Orthorhombic Y8TeSeS6 from first principles

This crystal was derived from Sc4SeS3 (Cmmm) by replacing Sc by Y, then replacing 50% of the Se by Te in an ordered pattern.

How was it computed?
r2SCAN: meta-GGA DFT (VASP), gave the structure
PBEsol: plane-wave DFT (VASP), relaxed for itself
PET-MAD-S 1.6: machine-learned potential, relaxed for itself
BEEF-vdW: plane-wave DFT (VASP), relaxed for itself

Computing times, on virtual CPUs of a shared AMD EPYC server
Method | k-points | One run
r2SCAN (VASP) | 5×5×5 | not given
r2SCAN (GPAW) | 5×5×5 | 40 min on 8 CPUs
PBEsol (VASP) | 5×5×5 | not given
BEEF-vdW (VASP) | 5×5×5 | not given
PET-MAD-S 1.6 | n/a | 1 s on 1 CPU
One run is the wall time to compute the 16-atom cell from scratch, at fixed geometry with those k-points, plus any analysis of its bands, orbitals and charges, which differs between methods.

The formation energy's elemental references include the S8 molecule. BEEF-vdW is a GGA with nonlocal correlation for dispersion forces, fitted with surface chemistry in mind. The density of states is a broadened average over interpolated bands, and can be 20% or more from the value at the Fermi level itself.

What does the calculation predict?
Method | Formation energy (eV/atom) | Volume per atom (Å³) | Bulk modulus (GPa) | Density of states within 0.4 eV of E_F (states/eV per atom)
r2SCAN | −2.141 | 22.57 | n/a | 0.35
PBEsol | −1.988 | 21.72 | n/a | 0.38
PET-MAD-S 1.6 | −2.152 | 22.49 | 83 | n/a
BEEF-vdW | −1.900 | 22.80 | n/a | 0.38

It has no band gap in r2SCAN, and the states at the Fermi level are mainly Y d.

What is known of its stability?
At 0 K, PET-MAD-S 1.6 finds no imaginary vibration at the zone centre.

Where are the atoms?
The crystal is orthorhombic, Immm (No. 71), with a = 7.951 Å, b = 8.036 Å, c = 11.304 Å. Its sites are S 2b (1/2, 0, 0), 2a (0, 0, 0), 8k (1/4, 1/4, 1/4); Y 8n (0.237, 0.224, 0), 4i (0, 0, 0.2305), 4j (1/2, 0, 0.2422); Te 2c (0, 0, 1/2); Se 2d (0, 1/2, 0).